Relaxed structures: SrCaRu2O6

In SrCaRu2O6, every Ru atom was replaced by Ti, Zr, Nb or Ta. Each began in the structure of SrCaRu2O6, and the atoms and the lattice relaxed within its symmetry.

SrCaZr2O6 (Imm2), relaxed in PBEsol (GPAW):
{"group": "Imm2", "cell": {"a": 5.763, "b": 8.042, "c": 5.729}, "sites": [["Ca", "2a", 0, 0, 0.0255], ["O", "2a", 0, 0, 0.6129], ["O", "2b", 0, 0.5, 0.4121], ["O", "8e", 0.2411, 0.194, 0.2397], ["Sr", "2b", 0, 0.5, 0.9883], ["Zr", "4d", 0, 0.2498, 0.5012]]}

SrCaNb2O6 (Imm2), relaxed in PBEsol (GPAW):
{"group": "Imm2", "cell": {"a": 5.623, "b": 7.891, "c": 5.64}, "sites": [["Ca", "2a", 0, 0, 0.0163], ["Nb", "4d", 0, 0.25, 0.4989], ["O", "2a", 0, 0, 0.5806], ["O", "2b", 0, 0.5, 0.4366], ["O", "8e", 0.2446, 0.2112, 0.2435], ["Sr", "2b", 0, 0.5, 0.9947]]}

SrCaTa2O6 (Imm2), relaxed in r2SCAN (VASP):
{"group": "Imm2", "cell": {"a": 5.654, "b": 7.949, "c": 5.683}, "sites": [["Ca", "2a", 0, 0, 0.0143], ["O", "2a", 0, 0, 0.5754], ["O", "2b", 0, 0.5, 0.4401], ["O", "8e", 0.2451, 0.2137, 0.2441], ["Sr", "2b", 0, 0.5, 0.9957], ["Ta", "4d", 0, 0.25, 0.4991]]}

SrCaTa2O6 (Imm2), relaxed in PBEsol (GPAW):
{"group": "Imm2", "cell": {"a": 5.637, "b": 7.916, "c": 5.66}, "sites": [["Ca", "2a", 0, 0, 0.0164], ["O", "2a", 0, 0, 0.5779], ["O", "2b", 0, 0.5, 0.4378], ["O", "8e", 0.2449, 0.2123, 0.2438], ["Sr", "2b", 0, 0.5, 0.9949], ["Ta", "4d", 0, 0.2499, 0.4989]]}

SrCaZr2O6 (Imm2), held on the lattice of SrCaRu2O6, relaxed in r2SCAN (VASP):
{"group": "Imm2", "cell": {"a": 5.497, "b": 7.739, "c": 5.575}, "sites": [["Ca", "2a", 0, 0, 0.021], ["O", "2a", 0, 0, 0.6239], ["O", "2b", 0, 0.5, 0.4038], ["O", "8e", 0.2404, 0.1881, 0.2396], ["Sr", "2b", 0, 0.5, 0.9898], ["Zr", "4d", 0, 0.249, 0.5016]]}

SrCaZr2O6 (Imm2), held on the lattice of SrCaRu2O6, relaxed in PBEsol (GPAW):
{"group": "Imm2", "cell": {"a": 5.455, "b": 7.689, "c": 5.527}, "sites": [["Ca", "2a", 0, 0, 0.0216], ["O", "2a", 0, 0, 0.6252], ["O", "2b", 0, 0.5, 0.4031], ["O", "8e", 0.2401, 0.187, 0.2393], ["Sr", "2b", 0, 0.5, 0.9894], ["Zr", "4d", 0, 0.2489, 0.5018]]}
